Relaxed structures: CsCeCdSe3

In CsCeCdSe3, one Se atom in 18 (4-fold site) was replaced by P or I. All runs used one cell of 36 atoms, in which the atoms and the lattice relaxed.

CsCeCdSe3 (Cmcm), spin-polarized, relaxed in r2SCAN:
{"group": "Cmcm", "cell": {"a": 4.428, "b": 16.052, "c": 11.516}, "sites": [["Cd", "4c", 0, 0.4616, 0.75], ["Ce", "4a", 0, 0, 0], ["Cs", "4c", 0, 0.2568, 0.25], ["Se", "4c", 0, 0.0598, 0.75], ["Se", "8f", 0, 0.3795, 0.5542]]}

P substituting for Se (4-fold site) in CsCeCdSe3 (Cmcm), 1 in 18, spin-polarized, relaxed in PBEsol:
{"group": "Amm2", "cell": {"a": 11.175, "b": 13.045, "c": 15.732}, "sites": [["Cd", "2a", 0, 0, 0.8702], ["Cd", "2b", 0.5, 0, 0.7976], ["Cd", "4d", 0, 0.1565, 0.3657], ["Cd", "4e", 0.5, 0.1656, 0.2971], ["Ce", "4c", 0.2417, 0, 0.3311], ["Ce", "8f", 0.2489, 0.1675, 0.8342], ["Cs", "2a", 0, 0, 0.5878], ["Cs", "2b", 0.5, 0, 0.079], ["Cs", "4d", 0, 0.1649, 0.0915], ["Cs", "4e", 0.5, 0.1654, 0.5773], ["P", "2a", 0, 0, 0.2706], ["Se", "2b", 0.5, 0, 0.3954], ["Se", "4c", 0.1991, 0, 0.9553], ["Se", "4c", 0.3011, 0, 0.7128], ["Se", "4d", 0, 0.1669, 0.7713], ["Se", "4e", 0.5, 0.1668, 0.8972], ["Se", "8f", 0.199, 0.1673, 0.4544], ["Se", "8f", 0.3013, 0.1679, 0.2116]]}

I substituting for Se (4-fold site) in CsCeCdSe3 (Cmcm), 1 in 18, spin-polarized, relaxed in PBEsol:
{"group": "Amm2", "cell": {"a": 11.378, "b": 13.129, "c": 16.002}, "sites": [["Cd", "2a", 0, 0, 0.8659], ["Cd", "2b", 0.5, 0, 0.7982], ["Cd", "4d", 0, 0.1822, 0.3749], ["Cd", "4e", 0.5, 0.1683, 0.3008], ["Ce", "4c", 0.2632, 0, 0.3374], ["Ce", "8f", 0.2517, 0.1657, 0.8322], ["Cs", "2a", 0, 0, 0.5872], ["Cs", "2b", 0.5, 0, 0.0795], ["Cs", "4d", 0, 0.1728, 0.0797], ["Cs", "4e", 0.5, 0.1694, 0.5817], ["I", "2a", 0, 0, 0.2581], ["Se", "2b", 0.5, 0, 0.4025], ["Se", "4c", 0.1941, 0, 0.9522], ["Se", "4c", 0.3053, 0, 0.7121], ["Se", "4d", 0, 0.1662, 0.7673], ["Se", "4e", 0.5, 0.1654, 0.8972], ["Se", "8f", 0.1957, 0.1662, 0.4536], ["Se", "8f", 0.3056, 0.1645, 0.2148]]}
